Relaxed structures: TiTaNbC3

In TiTaNbC3, a fraction x of the Ta atoms was replaced by Mo. Every composition used one cell of 12 atoms with 2 of these sites, and the atoms and the lattice relaxed.

TiTaNbC3 (Imm2), relaxed in r2SCAN (our DFT code):
{"group": "Imm2", "cell": {"a": 3.133, "b": 4.425, "c": 9.394}, "sites": [["C", "2b", 0, 0.5, 0.004], ["C", "2b", 0, 0.5, 0.3315], ["C", "2b", 0, 0.5, 0.6647], ["Nb", "2a", 0, 0, 0.3314], ["Ta", "2a", 0, 0, 0.0017], ["Ti", "2a", 0, 0, 0.6666]]}

TiTaNbC3 (started in Imm2), relaxed in rMS-RPBEl (VASP):
{"group": "C2", "cell": {"a": 5.423, "b": 9.399, "c": 3.133, "beta": 125.27}, "sites": [["C", "2b", 0, 0.169, 0.5], ["C", "2b", 0, 0.4961, 0.5], ["C", "2b", 0, 0.8349, 0.5], ["Nb", "2a", 0, 0.6684, 0], ["Ta", "2a", 0, 0.9985, 0], ["Ti", "2a", 0, 0.3332, 0]]}

TiTaNbC3 (started in Imm2), relaxed in r2SCAN+SOC (our DFT code):
{"group": "C2", "cell": {"a": 5.42, "b": 9.393, "c": 3.131, "beta": 125.28}, "sites": [["C", "2b", 0, 0.1684, 0.5], ["C", "2b", 0, 0.496, 0.5], ["C", "2b", 0, 0.8354, 0.5], ["Nb", "2a", 0, 0.6686, 0], ["Ta", "2a", 0, 0.9982, 0], ["Ti", "2a", 0, 0.3334, 0]]}

TiTaNbC3 (Imm2), relaxed in HSE06 (our DFT code):
{"group": "Imm2", "cell": {"a": 3.116, "b": 4.405, "c": 9.346}, "sites": [["C", "2b", 0, 0.5, 0.0045], ["C", "2b", 0, 0.5, 0.3305], ["C", "2b", 0, 0.5, 0.6653], ["Nb", "2a", 0, 0, 0.3313], ["Ta", "2a", 0, 0, 0.002], ["Ti", "2a", 0, 0, 0.6665]]}

Ti2TaMoNb2C6 (C2), relaxed in rMS-RPBEl (VASP):
{"group": "C2", "cell": {"a": 5.398, "b": 9.359, "c": 5.397, "beta": 109.46}, "sites": [["C", "4c", 0.2492, 0.4957, 0.2525], ["C", "4c", 0.2496, 0.6705, 0.7505], ["C", "4c", 0.2496, 0.3342, 0.7513], ["Mo", "2a", 0, 0.0003, 0], ["Nb", "2a", 0, 0.6683, 0], ["Nb", "2b", 0, 0.1663, 0.5], ["Ta", "2b", 0, 0.4987, 0.5], ["Ti", "2a", 0, 0.3336, 0], ["Ti", "2b", 0, 0.8322, 0.5]]}

Ti2TaMoNb2C6 (C2), relaxed in r2SCAN+SOC (our DFT code):
{"group": "C2", "cell": {"a": 5.395, "b": 9.352, "c": 5.396, "beta": 109.44}, "sites": [["C", "4c", 0.2487, 0.4957, 0.253], ["C", "4c", 0.2491, 0.6702, 0.7502], ["C", "4c", 0.2492, 0.3344, 0.7512], ["Mo", "2a", 0, 0.9992, 0], ["Nb", "2a", 0, 0.6687, 0], ["Nb", "2b", 0, 0.1668, 0.5], ["Ta", "2b", 0, 0.4985, 0.5], ["Ti", "2a", 0, 0.3337, 0], ["Ti", "2b", 0, 0.8326, 0.5]]}

Ti2TaMoNb2C6 (C2), relaxed in HSE06 (our DFT code):
{"group": "C2", "cell": {"a": 5.362, "b": 9.299, "c": 5.366, "beta": 109.43}, "sites": [["C", "4c", 0.2488, 0.4952, 0.2529], ["C", "4c", 0.2494, 0.6712, 0.7506], ["C", "4c", 0.2495, 0.3338, 0.7517], ["Mo", "2a", 0, 0, 0], ["Nb", "2a", 0, 0.6684, 0], ["Nb", "2b", 0, 0.1664, 0.5], ["Ta", "2b", 0, 0.4984, 0.5], ["Ti", "2a", 0, 0.334, 0], ["Ti", "2b", 0, 0.8321, 0.5]]}

TiMoNbC3 (C2), relaxed in r2SCAN (our DFT code):
{"group": "C2", "cell": {"a": 5.367, "b": 9.309, "c": 3.1, "beta": 125.24}, "sites": [["C", "2b", 0, 0.1657, 0.5], ["C", "2b", 0, 0.5044, 0.5], ["C", "2b", 0, 0.8291, 0.5], ["Mo", "2a", 0, 0.0007, 0], ["Nb", "2a", 0, 0.3335, 0], ["Ti", "2a", 0, 0.6667, 0]]}

TiMoNbC3 (C2), relaxed in PBEsol (our DFT code) (doubtful: it relaxed to a cell whose proportions differ from the given one's by over 8%):
{"group": "C2", "cell": {"a": 5.33, "b": 9.241, "c": 3.077, "beta": 125.21}, "sites": [["C", "2b", 0, 0.1651, 0.5], ["C", "2b", 0, 0.5047, 0.5], ["C", "2b", 0, 0.8294, 0.5], ["Mo", "2a", 0, 0.0003, 0], ["Nb", "2a", 0, 0.3336, 0], ["Ti", "2a", 0, 0.6669, 0]]}

TiMoNbC3 (C2), relaxed in r2SCAN+SOC (our DFT code):
{"group": "C2", "cell": {"a": 5.368, "b": 9.308, "c": 3.1, "beta": 125.24}, "sites": [["C", "2b", 0, 0.1657, 0.5], ["C", "2b", 0, 0.5044, 0.5], ["C", "2b", 0, 0.8291, 0.5], ["Mo", "2a", 0, 0.0007, 0], ["Nb", "2a", 0, 0.3334, 0], ["Ti", "2a", 0, 0.6667, 0]]}
